Relaxed structures: Ga8As3Sb5

One point defect at a time was put into Ga8As3Sb5: Ga vacancy (site 3 of 8); Ga vacancy (site 5 of 8); Sb vacancy (site 1 of 5). The perfect cell has 32 atoms. Its lattice was held, and the atoms relaxed.

Ga8As3Sb5 (Pm), relaxed in r2SCAN:
{"group": "Pm", "cell": {"a": 7.308, "b": 4.219, "c": 13.986, "beta": 100.06}, "sites": [["As", "1a", 0.1883, 0, 0.5601], ["As", "1a", 0.4395, 0, 0.3198], ["As", "1b", 0.685, 0.5, 0.5587], ["Ga", "1a", 0, 0, 0.0001], ["Ga", "1a", 0.2466, 0, 0.7381], ["Ga", "1a", 0.5014, 0, 0.5013], ["Ga", "1a", 0.7375, 0, 0.2575], ["Ga", "1b", 0.0026, 0.5, 0.509], ["Ga", "1b", 0.2665, 0.5, 0.2599], ["Ga", "1b", 0.4992, 0.5, 0.9957], ["Ga", "1b", 0.7454, 0.5, 0.7376], ["Sb", "1a", 0.6855, 0, 0.0652], ["Sb", "1a", 0.9356, 0, 0.8067], ["Sb", "1b", 0.1926, 0.5, 0.0668], ["Sb", "1b", 0.4352, 0.5, 0.8052], ["Sb", "1b", 0.9391, 0.5, 0.3184]]}

Ga8As3Sb5 (Pm), relaxed in PBEsol:
{"group": "Pm", "cell": {"a": 7.287, "b": 4.208, "c": 13.943, "beta": 100.04}, "sites": [["As", "1a", 0.1882, 0, 0.5595], ["As", "1a", 0.4392, 0, 0.3199], ["As", "1b", 0.6848, 0.5, 0.5582], ["Ga", "1a", 0, 0, 0.0001], ["Ga", "1a", 0.2464, 0, 0.7377], ["Ga", "1a", 0.5015, 0, 0.5016], ["Ga", "1a", 0.7374, 0, 0.2577], ["Ga", "1b", 0.0027, 0.5, 0.5093], ["Ga", "1b", 0.2668, 0.5, 0.2601], ["Ga", "1b", 0.4992, 0.5, 0.9956], ["Ga", "1b", 0.7453, 0.5, 0.7372], ["Sb", "1a", 0.6855, 0, 0.0655], ["Sb", "1a", 0.9357, 0, 0.8069], ["Sb", "1b", 0.1926, 0.5, 0.0671], ["Sb", "1b", 0.4352, 0.5, 0.8052], ["Sb", "1b", 0.9393, 0.5, 0.3184]]}

A neutral Ga vacancy (site 3 of 8) in Ga8As3Sb5 (Pm), 32-atom cell, relaxed in r2SCAN:
31
Lattice="0 -8.4382 0 7.3077 4.2191 -0.0016 -2.4389 4.2191 13.7713" pbc="T T T"
Ga 0.004 0 0.018
Ga 7.298 0 -0.002
Ga 3.652 -2.109 0.062
Ga 3.652 2.109 0.062
Sb 0.011 -4.219 2.653
Sb 3.656 -2.104 2.694
Sb 0.012 0 2.682
Sb 3.656 2.104 2.694
Ga 1.225 -2.114 3.73
Ga 4.888 0 3.71
Ga 1.225 2.114 3.73
Ga 4.872 4.219 3.658
As 1.252 -2.077 6.14
As 4.825 0 6.11
As 1.252 2.077 6.14
As 4.868 4.219 6.1
Ga -1.179 -6.274 6.704
Ga -1.179 -2.164 6.704
Ga 2.373 -4.219 6.822
As 2.414 0 9.24
Sb -1.237 -2.098 9.365
Sb -1.237 2.098 9.365
As 2.439 4.219 9.354
Ga 3.512 -2.058 10.127
Ga 3.512 2.058 10.127
Ga 0.1 -4.219 10.176
Ga 0.152 0 10.173
Sb 3.625 2.1 12.824
Sb 0.017 4.219 12.846
Sb 3.625 6.338 12.824
Sb 0.013 0 12.853

A neutral Ga vacancy (site 3 of 8) in Ga8As3Sb5 (Pm), 32-atom cell, relaxed in PBEsol:
31
Lattice="0 -8.4153 0 7.2866 4.2077 -0.0003 -2.4294 4.2077 13.7301" pbc="T T T"
Ga 0.002 0 0.023
Ga 7.275 0 0.001
Ga 3.643 -2.103 0.069
Ga 3.643 2.103 0.069
Sb 0.014 -4.208 2.661
Sb 3.644 -2.095 2.696
Sb 0.016 0 2.679
Sb 3.644 2.095 2.696
Ga 4.877 0 3.736
Ga 4.86 4.208 3.668
Ga 1.22 -2.108 3.755
Ga 1.22 2.108 3.755
As 4.739 0 6.147
As 4.857 4.208 6.112
As 1.288 -2.005 6.173
As 1.288 2.005 6.173
Ga -1.161 -6.236 6.658
Ga -1.161 -2.179 6.658
Ga 2.342 -4.208 6.779
As 2.412 0 9.092
Sb -1.238 -2.086 9.329
Sb -1.238 2.086 9.329
As 2.437 4.208 9.313
Ga 0.102 -4.208 10.131
Ga 3.487 -2.038 10.076
Ga 0.18 0 10.122
Ga 3.487 2.038 10.076
Sb 0.018 0 12.796
Sb 3.616 2.092 12.767
Sb 0.019 4.208 12.798
Sb 3.616 6.323 12.767

A neutral Ga vacancy (site 5 of 8) in Ga8As3Sb5 (Pm), 32-atom cell, relaxed in r2SCAN:
31
Lattice="0 -8.4382 0 7.3077 4.2191 -0.0016 -2.4389 4.2191 13.7713" pbc="T T T"
Ga 3.609 -2.11 0.012
Sb 3.638 2.11 2.366
Sb -0.012 -4.231 2.646
Sb -0.012 0.012 2.646
Sb 3.674 -2.11 2.66
Ga 1.225 -2.11 3.599
Ga 4.818 0.082 3.571
Ga 1.301 2.11 3.587
Ga 4.818 4.138 3.571
As 4.85 0.01 6.046
As 4.85 4.209 6.046
As 1.228 -2.11 6.07
As 1.231 2.11 6.07
Ga 6.088 -2.11 6.768
Ga 6.094 2.11 6.759
Ga 2.424 -4.22 6.878
Ga 2.424 0.001 6.878
Sb -1.207 -2.11 9.396
As 2.439 -0.003 9.381
Sb -1.217 2.11 9.442
As 2.439 4.222 9.381
Ga 3.559 2.11 10.206
Ga 3.541 -2.11 10.265
Ga 0.124 -0.009 10.298
Ga 0.124 4.228 10.298
Sb 3.635 2.11 12.87
Sb 3.366 6.329 12.934
Sb 0.143 -0.203 12.958
Sb 0.143 4.422 12.958
Ga -2.416 0.05 13.735
Ga -2.416 4.169 13.735

A neutral Ga vacancy (site 5 of 8) in Ga8As3Sb5 (Pm), 32-atom cell, relaxed in PBEsol:
31
Lattice="0 -8.4153 0 7.2866 4.2077 -0.0003 -2.4294 4.2077 13.7301" pbc="T T T"
Sb 3.63 2.104 2.264
Sb -0.012 -4.224 2.617
Sb 3.666 -2.104 2.631
Sb -0.012 0.016 2.617
Ga 4.799 0.094 3.548
Ga 4.799 4.114 3.548
Ga 1.22 -2.104 3.585
Ga 1.314 2.104 3.564
As 4.836 0.012 6.025
As 1.233 2.104 6.048
As 4.836 4.196 6.025
As 1.227 -2.104 6.055
Ga 6.079 2.104 6.744
Ga 6.072 -2.104 6.753
Ga 2.419 -4.208 6.862
Ga 2.419 0 6.862
Sb -1.201 -2.104 9.382
As 2.435 -0.005 9.364
Sb -1.213 2.104 9.44
As 2.435 4.213 9.364
Ga 3.549 2.104 10.189
Ga 3.526 -2.104 10.265
Ga 0.13 -0.012 10.295
Ga 0.13 4.22 10.295
Sb 3.623 2.104 12.846
Sb 3.275 6.311 12.938
Sb 0.187 -0.28 12.958
Sb 0.187 4.487 12.958
Ga -2.393 0.073 13.664
Ga 1.134 2.104 13.709
Ga -2.393 4.135 13.664
